Relaxed structures: InGaNAs

Superlattices of InGaNAs and AlGaNAs were built with (001) interfaces. Each has n planes of In and then n of Al, and n was varied. Indices refer to the conventional cell of the ordered crystal (Pmm2). Each stands free: its atoms and lattice relaxed, so the two kinds of layer share one in-plane lattice. The two pure crystals are given unstrained, in the same structure.

AlInGa2N2As2 (Pmm2), 2 + 2 superlattice, relaxed in PBEsol (VASP):
{"group": "Pmm2", "cell": {"a": 3.584, "b": 3.689, "c": 20.922}, "sites": [["Al", "1d", 0.5, 0.5, 0.1494], ["Al", "1d", 0.5, 0.5, 0.3832], ["As", "1b", 0, 0.5, 0.0737], ["As", "1b", 0, 0.5, 0.3084], ["As", "1b", 0, 0.5, 0.5437], ["As", "1b", 0, 0.5, 0.8088], ["Ga", "1a", 0, 0, 0.0029], ["Ga", "1a", 0, 0, 0.237], ["Ga", "1a", 0, 0, 0.4715], ["Ga", "1a", 0, 0, 0.7369], ["In", "1d", 0.5, 0.5, 0.6323], ["In", "1d", 0.5, 0.5, 0.8984], ["N", "1c", 0.5, 0, 0.1878], ["N", "1c", 0.5, 0, 0.423], ["N", "1c", 0.5, 0, 0.689], ["N", "1c", 0.5, 0, 0.9539]]}
